Relaxed structures: AlSb

In AlSb, one Al atom in 16 was replaced by Na, Nb or Re. All runs used one cell of 32 atoms, in which the atoms and the lattice relaxed.

Na substituting for Al in AlSb (F-43m), 1 in 16, spin-polarized, relaxed in r2SCAN (our DFT code):
{"group": "I-43m", "cell": {"a": 12.426}, "sites": [["Al", "6b", 0, 0, 0.5], ["Al", "24g", 0.0011, 0.252, 0.252], ["Na", "2a", 0, 0, 0], ["Sb", "8c", 0.1357, 0.1357, 0.1357], ["Sb", "24g", 0.1233, 0.1233, 0.6259]]}

Na substituting for Al in AlSb (F-43m), 1 in 16, spin-polarized, relaxed in PBEsol (VASP):
{"group": "I-43m", "cell": {"a": 12.404}, "sites": [["Al", "6b", 0, 0, 0.5], ["Al", "24g", 0.0011, 0.2522, 0.2522], ["Na", "2a", 0, 0, 0], ["Sb", "8c", 0.1355, 0.1355, 0.1355], ["Sb", "24g", 0.1232, 0.1232, 0.6259]]}

Na substituting for Al in AlSb (F-43m), 1 in 16, spin-polarized, relaxed in LDA (our DFT code):
{"group": "I-43m", "cell": {"a": 12.276}, "sites": [["Al", "6b", 0, 0, 0.5], ["Al", "24g", 0.001, 0.252, 0.252], ["Na", "2a", 0, 0, 0], ["Sb", "8c", 0.135, 0.135, 0.135], ["Sb", "24g", 0.1233, 0.1233, 0.6259]]}

Na substituting for Al in AlSb (F-43m), 1 in 16, spin-polarized, relaxed in r2SCAN+rVV10 (our DFT code):
{"group": "I-43m", "cell": {"a": 12.384}, "sites": [["Al", "6b", 0, 0, 0.5], ["Al", "24g", 0.001, 0.2519, 0.2519], ["Na", "2a", 0, 0, 0], ["Sb", "8c", 0.1354, 0.1354, 0.1354], ["Sb", "24g", 0.1233, 0.1233, 0.6258]]}

Nb substituting for Al in AlSb (F-43m), 1 in 16, spin-polarized, relaxed in r2SCAN (our DFT code):
{"group": "I-43m", "cell": {"a": 12.393}, "sites": [["Al", "6b", 0, 0, 0.5], ["Al", "24g", 0, 0.2515, 0.7485], ["Nb", "2a", 0, 0, 0], ["Sb", "8c", 0.1286, 0.1286, 0.1286], ["Sb", "24g", 0.1243, 0.1243, 0.6252]]}

Nb substituting for Al in AlSb (F-43m), 1 in 16, spin-polarized, relaxed in PBEsol (VASP):
{"group": "I-43m", "cell": {"a": 12.364}, "sites": [["Al", "6b", 0, 0, 0.5], ["Al", "24g", 0.0002, 0.2512, 0.7488], ["Nb", "2a", 0, 0, 0], ["Sb", "8c", 0.1271, 0.1271, 0.1271], ["Sb", "24g", 0.1244, 0.1244, 0.6251]]}

Nb substituting for Al in AlSb (F-43m), 1 in 16, spin-polarized, relaxed in LDA (our DFT code):
{"group": "I-43m", "cell": {"a": 12.242}, "sites": [["Al", "6b", 0, 0, 0.5], ["Al", "24g", 0.0002, 0.2512, 0.7488], ["Nb", "2a", 0, 0, 0], ["Sb", "8c", 0.1271, 0.1271, 0.1271], ["Sb", "24g", 0.1244, 0.1244, 0.6251]]}

Nb substituting for Al in AlSb (F-43m), 1 in 16, spin-polarized, relaxed in r2SCAN+rVV10 (our DFT code):
{"group": "I-43m", "cell": {"a": 12.352}, "sites": [["Al", "6b", 0, 0, 0.5], ["Al", "24g", 0.0001, 0.2515, 0.7485], ["Nb", "2a", 0, 0, 0], ["Sb", "8c", 0.1286, 0.1286, 0.1286], ["Sb", "24g", 0.1243, 0.1243, 0.6252]]}

Re substituting for Al in AlSb (F-43m), 1 in 16, relaxed in r2SCAN (our DFT code):
{"group": "I-43m", "cell": {"a": 12.344}, "sites": [["Al", "6b", 0, 0, 0.5], ["Al", "24g", 0.0009, 0.2497, 0.7503], ["Re", "2a", 0, 0, 0], ["Sb", "8c", 0.1216, 0.1216, 0.1216], ["Sb", "24g", 0.1246, 0.3746, 0.3746]]}

Re substituting for Al in AlSb (F-43m), 1 in 16, relaxed in PBEsol (VASP):
{"group": "I-43m", "cell": {"a": 12.321}, "sites": [["Al", "6b", 0, 0, 0.5], ["Al", "24g", 0.001, 0.2495, 0.7505], ["Re", "2a", 0, 0, 0], ["Sb", "8c", 0.1206, 0.1206, 0.1206], ["Sb", "24g", 0.1245, 0.3745, 0.3745]]}

Re substituting for Al in AlSb (F-43m), 1 in 16, relaxed in LDA (our DFT code):
{"group": "I-43m", "cell": {"a": 12.201}, "sites": [["Al", "6b", 0, 0, 0.5], ["Al", "24g", 0.001, 0.2496, 0.7504], ["Re", "2a", 0, 0, 0], ["Sb", "8c", 0.1208, 0.1208, 0.1208], ["Sb", "24g", 0.1245, 0.3745, 0.3745]]}

Re substituting for Al in AlSb (F-43m), 1 in 16, relaxed in r2SCAN+rVV10 (our DFT code):
{"group": "I-43m", "cell": {"a": 12.304}, "sites": [["Al", "6b", 0, 0, 0.5], ["Al", "24g", 0.0009, 0.2497, 0.7503], ["Re", "2a", 0, 0, 0], ["Sb", "8c", 0.1216, 0.1216, 0.1216], ["Sb", "24g", 0.1246, 0.3746, 0.3746]]}
